Relaxed structures: La3RuIn

The outermost plane of La on both faces of a (10-10) film of La3RuIn was replaced by Sc, Y or Lu. The film has 20 atoms in its cell. They relaxed, at the in-plane lattice that an earlier step gave it.

A (10-10) film of La3RuIn, about 13 Å thick (on the ordered crystal's own axes), relaxed in PBEsol:
20
Lattice="5.8784 0 0 0 7.4929 0 0 0 24.1984" pbc="T T F"
La 4.409 3.746 6.542
In 4.409 0 7.075
La 1.47 1.602 7.787
La 1.47 5.891 7.787
Ru 0.014 3.746 8.754
Ru 2.925 3.746 8.754
La 4.409 1.731 10.1
La 4.409 5.762 10.1
In 1.47 0 11.043
La 1.47 3.746 11.153
La 4.409 0 13.045
In 4.409 3.746 13.156
La 1.47 2.015 14.099
La 1.47 5.477 14.099
Ru 2.954 0 15.445
Ru 5.864 0 15.445
La 4.409 2.145 16.412
La 4.409 5.348 16.412
In 1.47 3.746 17.123
La 1.47 0 17.657

A (10-10) film of La3RuIn, about 13 Å thick (on the ordered crystal's own axes), relaxed in r2SCAN:
20
Lattice="5.8784 0 0 0 7.4929 0 0 0 24.1984" pbc="T T F"
La 4.409 3.746 6.407
In 4.409 0 6.899
La 1.47 1.599 7.664
La 1.47 5.893 7.664
Ru 0.017 3.746 8.643
Ru 2.923 3.746 8.643
La 4.409 1.716 10.016
La 4.409 5.776 10.016
In 1.47 0 11.048
La 1.47 3.746 11.095
La 4.409 0 13.104
In 4.409 3.746 13.15
La 1.47 2.03 14.182
La 1.47 5.463 14.182
Ru 2.956 0 15.555
Ru 5.862 0 15.555
La 4.409 2.147 16.534
La 4.409 5.346 16.534
In 1.47 3.746 17.299
La 1.47 0 17.791

A (10-10) film of La3RuIn, about 13 Å thick (on the ordered crystal's own axes), with Sc for the outermost La, relaxed in PBEsol:
20
Lattice="5.8784 0 0 0 7.4929 0 0 0 24.1139" pbc="T T F"
Sc 4.409 3.746 6.799
In 4.409 0 7.05
La 1.47 1.639 7.697
La 1.47 5.854 7.697
Ru 0.022 3.746 8.744
Ru 2.918 3.746 8.744
La 4.409 1.744 10.054
La 4.409 5.749 10.054
In 1.47 0 10.976
La 1.47 3.746 11.165
La 4.409 0 12.949
In 4.409 3.746 13.138
La 1.47 2.002 14.06
La 1.47 5.491 14.06
Ru 2.961 0 15.37
Ru 5.857 0 15.37
La 4.409 2.107 16.417
La 4.409 5.386 16.417
In 1.47 3.746 17.064
Sc 1.47 0 17.314

A (10-10) film of La3RuIn, about 13 Å thick (on the ordered crystal's own axes), with Sc for the outermost La, relaxed in r2SCAN:
20
Lattice="5.8784 0 0 0 7.4929 0 0 0 24.1139" pbc="T T F"
Sc 4.409 3.746 6.669
In 4.409 0 6.842
La 1.47 1.636 7.553
La 1.47 5.857 7.553
Ru 0.026 3.746 8.624
Ru 2.913 3.746 8.624
La 4.409 1.728 9.948
La 4.409 5.765 9.948
In 1.47 0 10.995
La 1.47 3.746 11.106
La 4.409 0 13.008
In 4.409 3.746 13.119
La 1.47 2.019 14.166
La 1.47 5.474 14.166
Ru 2.965 0 15.49
Ru 5.852 0 15.49
La 4.409 2.11 16.561
La 4.409 5.382 16.561
In 1.47 3.746 17.272
Sc 1.47 0 17.445

A (10-10) film of La3RuIn, about 13 Å thick (on the ordered crystal's own axes), with Y for the outermost La, relaxed in PBEsol:
20
Lattice="5.8784 0 0 0 7.4929 0 0 0 24.1139" pbc="T T F"
Y 4.409 3.746 6.593
In 4.409 0 7.007
La 1.47 1.632 7.723
La 1.47 5.861 7.723
Ru 0.027 3.746 8.748
Ru 2.912 3.746 8.748
La 4.409 1.747 10.045
La 4.409 5.745 10.045
In 1.47 0 10.991
La 1.47 3.746 11.151
La 4.409 0 12.963
In 4.409 3.746 13.123
La 1.47 1.999 14.069
La 1.47 5.494 14.069
Ru 2.966 0 15.366
Ru 5.852 0 15.366
La 4.409 2.115 16.391
La 4.409 5.378 16.391
In 1.47 3.746 17.107
Y 1.47 0 17.521

A (10-10) film of La3RuIn, about 13 Å thick (on the ordered crystal's own axes), with Y for the outermost La, relaxed in r2SCAN:
20
Lattice="5.8784 0 0 0 7.4929 0 0 0 24.1139" pbc="T T F"
Y 4.409 3.746 6.457
In 4.409 0 6.812
La 1.47 1.627 7.595
La 1.47 5.866 7.595
Ru 0.03 3.746 8.634
Ru 2.909 3.746 8.634
La 4.409 1.735 9.951
La 4.409 5.758 9.951
In 1.47 0 11.006
La 1.47 3.746 11.097
La 4.409 0 13.017
In 4.409 3.746 13.108
La 1.47 2.011 14.163
La 1.47 5.482 14.163
Ru 2.969 0 15.48
Ru 5.848 0 15.48
La 4.409 2.12 16.519
La 4.409 5.373 16.519
In 1.47 3.746 17.302
Y 1.47 0 17.657

A (10-10) film of La3RuIn, about 13 Å thick (on the ordered crystal's own axes), with Lu for the outermost La, relaxed in PBEsol:
20
Lattice="5.8784 0 0 0 7.4929 0 0 0 24.1139" pbc="T T F"
Lu 4.409 3.746 6.637
In 4.409 0 7.022
La 1.47 1.646 7.707
La 1.47 5.847 7.707
Ru 0.024 3.746 8.75
Ru 2.915 3.746 8.75
La 4.409 1.758 10.05
La 4.409 5.735 10.05
In 1.47 0 10.976
La 1.47 3.746 11.17
La 4.409 0 12.944
In 4.409 3.746 13.138
La 1.47 1.988 14.064
La 1.47 5.505 14.064
Ru 2.963 0 15.364
Ru 5.854 0 15.364
La 4.409 2.1 16.407
La 4.409 5.392 16.407
In 1.47 3.746 17.091
Lu 1.47 0 17.477

A (10-10) film of La3RuIn, about 13 Å thick (on the ordered crystal's own axes), with Lu for the outermost La, relaxed in r2SCAN:
20
Lattice="5.8784 0 0 0 7.4929 0 0 0 24.1139" pbc="T T F"
Lu 4.409 3.746 6.511
In 4.409 0 6.811
La 1.47 1.639 7.571
La 1.47 5.853 7.571
Ru 0.029 3.746 8.633
Ru 2.911 3.746 8.633
La 4.409 1.745 9.949
La 4.409 5.748 9.949
In 1.47 0 10.998
La 1.47 3.746 11.114
La 4.409 0 13
In 4.409 3.746 13.116
La 1.47 2.002 14.165
La 1.47 5.491 14.165
Ru 2.968 0 15.481
Ru 5.85 0 15.481
La 4.409 2.107 16.543
La 4.409 5.386 16.543
In 1.47 3.746 17.303
Lu 1.47 0 17.603
